Relaxed structures: Fe3Si

In Fe3Si, one Si atom in 8 was replaced by Be or Ti. All runs used one cell of 32 atoms, in which the atoms and the lattice relaxed.

Fe3Si (Fm-3m), spin-polarized, relaxed in mBEEF (VASP):
{"group": "Fm-3m", "cell": {"a": 5.568}, "sites": [["Fe", "4a", 0, 0, 0], ["Fe", "8c", 0.25, 0.25, 0.25], ["Si", "4b", 0, 0, 0.5]]}

Be substituting for Si in Fe3Si (Fm-3m), 1 in 8, spin-polarized, relaxed in r2SCAN (our DFT code):
{"group": "Fm-3m", "cell": {"a": 11.226}, "sites": [["Be", "4b", 0, 0, 0.5], ["Fe", "8c", 0.25, 0.25, 0.25], ["Fe", "24e", 0, 0, 0.2493], ["Fe", "32f", 0.1233, 0.1233, 0.3767], ["Fe", "32f", 0.1256, 0.1256, 0.1256], ["Si", "4a", 0, 0, 0], ["Si", "24d", 0, 0.25, 0.25]]}

Be substituting for Si in Fe3Si (Fm-3m), 1 in 8, spin-polarized, relaxed in PBEsol (our DFT code):
{"group": "Fm-3m", "cell": {"a": 11.036}, "sites": [["Be", "4b", 0, 0, 0.5], ["Fe", "8c", 0.25, 0.25, 0.25], ["Fe", "24e", 0, 0, 0.2521], ["Fe", "32f", 0.1242, 0.1242, 0.3758], ["Fe", "32f", 0.1251, 0.1251, 0.1251], ["Si", "4a", 0, 0, 0], ["Si", "24d", 0, 0.25, 0.25]]}

Be substituting for Si in Fe3Si (Fm-3m), 1 in 8, spin-polarized, relaxed in mBEEF (VASP):
{"group": "Fm-3m", "cell": {"a": 11.144}, "sites": [["Be", "4b", 0, 0, 0.5], ["Fe", "8c", 0.25, 0.25, 0.25], ["Fe", "24e", 0, 0, 0.2488], ["Fe", "32f", 0.1232, 0.1232, 0.3768], ["Fe", "32f", 0.1258, 0.1258, 0.1258], ["Si", "4a", 0, 0, 0], ["Si", "24d", 0, 0.25, 0.25]]}

Be substituting for Si in Fe3Si (Fm-3m), 1 in 8, spin-polarized, relaxed in r2SCAN+rVV10 (our DFT code):
{"group": "Fm-3m", "cell": {"a": 11.195}, "sites": [["Be", "4b", 0, 0, 0.5], ["Fe", "8c", 0.25, 0.25, 0.25], ["Fe", "24e", 0, 0, 0.2494], ["Fe", "32f", 0.1233, 0.1233, 0.3767], ["Fe", "32f", 0.1256, 0.1256, 0.1256], ["Si", "4a", 0, 0, 0], ["Si", "24d", 0, 0.25, 0.25]]}

Be substituting for Si in Fe3Si (Fm-3m), 1 in 8, spin-polarized, relaxed in HSE06 (our DFT code):
{"group": "Fm-3m", "cell": {"a": 11.491}, "sites": [["Be", "4b", 0, 0, 0.5], ["Fe", "8c", 0.25, 0.25, 0.25], ["Fe", "24e", 0, 0, 0.2465], ["Fe", "32f", 0.1228, 0.1228, 0.3772], ["Fe", "32f", 0.1267, 0.1267, 0.1267], ["Si", "4a", 0, 0, 0], ["Si", "24d", 0, 0.25, 0.25]]}

Ti substituting for Si in Fe3Si (Fm-3m), 1 in 8, spin-polarized, relaxed in r2SCAN (our DFT code) (doubtful):
{"group": "Fm-3m", "cell": {"a": 11.311}, "sites": [["Fe", "8c", 0.25, 0.25, 0.25], ["Fe", "24e", 0, 0, 0.248], ["Fe", "32f", 0.1249, 0.1249, 0.1249], ["Fe", "32f", 0.1266, 0.1266, 0.3734], ["Si", "4a", 0, 0, 0], ["Si", "24d", 0, 0.25, 0.25], ["Ti", "4b", 0, 0, 0.5]]}

Ti substituting for Si in Fe3Si (Fm-3m), 1 in 8, spin-polarized, relaxed in PBEsol (our DFT code):
{"group": "Fm-3m", "cell": {"a": 11.108}, "sites": [["Fe", "8c", 0.25, 0.25, 0.25], ["Fe", "24e", 0, 0, 0.2491], ["Fe", "32f", 0.1248, 0.1248, 0.1248], ["Fe", "32f", 0.1267, 0.1267, 0.3733], ["Si", "4a", 0, 0, 0], ["Si", "24d", 0, 0.25, 0.25], ["Ti", "4b", 0, 0, 0.5]]}

Ti substituting for Si in Fe3Si (Fm-3m), 1 in 8, spin-polarized, relaxed in mBEEF (VASP) (doubtful):
{"group": "Fm-3m", "cell": {"a": 11.206}, "sites": [["Fe", "8c", 0.25, 0.25, 0.25], ["Fe", "24e", 0, 0, 0.2478], ["Fe", "32f", 0.1249, 0.1249, 0.1249], ["Fe", "32f", 0.1268, 0.1268, 0.3732], ["Si", "4a", 0, 0, 0], ["Si", "24d", 0, 0.25, 0.25], ["Ti", "4b", 0, 0, 0.5]]}

Ti substituting for Si in Fe3Si (Fm-3m), 1 in 8, spin-polarized, relaxed in r2SCAN+rVV10 (our DFT code) (doubtful):
{"group": "Fm-3m", "cell": {"a": 11.276}, "sites": [["Fe", "8c", 0.25, 0.25, 0.25], ["Fe", "24e", 0, 0, 0.248], ["Fe", "32f", 0.1249, 0.1249, 0.1249], ["Fe", "32f", 0.1266, 0.1266, 0.3734], ["Si", "4a", 0, 0, 0], ["Si", "24d", 0, 0.25, 0.25], ["Ti", "4b", 0, 0, 0.5]]}
